Relaxed structures: Y3Si2

In Y3Si2, one Y atom in 18 (4-fold site) was replaced by La or Gd. All runs used one cell of 30 atoms, in which the atoms and the lattice relaxed.

Y3Si2 (P4/mbm), relaxed in PBEsol:
{"group": "P4/mbm", "cell": {"a": 7.429, "c": 4.161}, "sites": [["Si", "4g", 0.1168, 0.3832, 0], ["Y", "2a", 0, 0, 0], ["Y", "4h", 0.1756, 0.6756, 0.5]]}

Y3Si2 (P4/mbm), relaxed in HISS:
{"group": "P4/mbm", "cell": {"a": 7.467, "c": 4.263}, "sites": [["Si", "4g", 0.1168, 0.3832, 0], ["Y", "2a", 0, 0, 0], ["Y", "4h", 0.1742, 0.6742, 0.5]]}

La substituting for Y (4-fold site) in Y3Si2 (P4/mbm), 1 in 18, relaxed in PBEsol:
{"group": "P4/m", "cell": {"a": 7.468, "c": 12.436}, "sites": [["La", "1a", 0, 0, 0], ["Si", "4j", 0.1209, 0.3926, 0], ["Si", "8l", 0.1168, 0.3831, 0.3336], ["Y", "1c", 0.5, 0.5, 0], ["Y", "2g", 0, 0, 0.3342], ["Y", "2h", 0.5, 0.5, 0.3314], ["Y", "4k", 0.1762, 0.6759, 0.5], ["Y", "8l", 0.1757, 0.6753, 0.1678]]}

La substituting for Y (4-fold site) in Y3Si2 (P4/mbm), 1 in 18, relaxed in HSE06:
{"group": "P4/m", "cell": {"a": 7.518, "c": 12.733}, "sites": [["La", "1a", 0, 0, 0], ["Si", "4j", 0.1198, 0.3916, 0], ["Si", "8l", 0.1171, 0.3829, 0.3337], ["Y", "1c", 0.5, 0.5, 0], ["Y", "2g", 0, 0, 0.3335], ["Y", "2h", 0.5, 0.5, 0.3326], ["Y", "4k", 0.1749, 0.6751, 0.5], ["Y", "8l", 0.1758, 0.6731, 0.1685]]}

La substituting for Y (4-fold site) in Y3Si2 (P4/mbm), 1 in 18, relaxed in HISS:
{"group": "P4/m", "cell": {"a": 7.509, "c": 12.766}, "sites": [["La", "1a", 0, 0, 0], ["Si", "4j", 0.1194, 0.3915, 0], ["Si", "8l", 0.1168, 0.3831, 0.3336], ["Y", "1c", 0.5, 0.5, 0], ["Y", "2g", 0, 0, 0.3334], ["Y", "2h", 0.5, 0.5, 0.3331], ["Y", "4k", 0.1745, 0.6748, 0.5], ["Y", "8l", 0.1758, 0.6725, 0.1686]]}

Gd substituting for Y (4-fold site) in Y3Si2 (P4/mbm), 1 in 18, spin-polarized, relaxed in PBEsol:
{"group": "P4/m", "cell": {"a": 7.436, "c": 12.471}, "sites": [["Gd", "1a", 0, 0, 0], ["Si", "4j", 0.1172, 0.3852, 0], ["Si", "8l", 0.1168, 0.3832, 0.3334], ["Y", "1c", 0.5, 0.5, 0], ["Y", "2g", 0, 0, 0.334], ["Y", "2h", 0.5, 0.5, 0.3322], ["Y", "4k", 0.1761, 0.6753, 0.5], ["Y", "8l", 0.1753, 0.6763, 0.1667]]}

Gd substituting for Y (4-fold site) in Y3Si2 (P4/mbm), 1 in 18, spin-polarized, relaxed in HSE06 (doubtful):
{"group": "P4/m", "cell": {"a": 7.491, "c": 12.721}, "sites": [["Gd", "1a", 0, 0, 0], ["Si", "4j", 0.118, 0.3852, 0], ["Si", "8l", 0.117, 0.3829, 0.3333], ["Y", "1c", 0.5, 0.5, 0], ["Y", "2g", 0, 0, 0.3328], ["Y", "2h", 0.5, 0.5, 0.3327], ["Y", "4k", 0.1743, 0.6744, 0.5], ["Y", "8l", 0.1742, 0.6745, 0.1661]]}

Gd substituting for Y (4-fold site) in Y3Si2 (P4/mbm), 1 in 18, spin-polarized, relaxed in HISS (doubtful):
{"group": "P4/m", "cell": {"a": 7.485, "c": 12.757}, "sites": [["Gd", "1a", 0, 0, 0], ["Si", "4j", 0.1178, 0.3853, 0], ["Si", "8l", 0.1168, 0.3832, 0.3333], ["Y", "1c", 0.5, 0.5, 0], ["Y", "2g", 0, 0, 0.3331], ["Y", "2h", 0.5, 0.5, 0.3323], ["Y", "4k", 0.1741, 0.6737, 0.5], ["Y", "8l", 0.1737, 0.6742, 0.166]]}
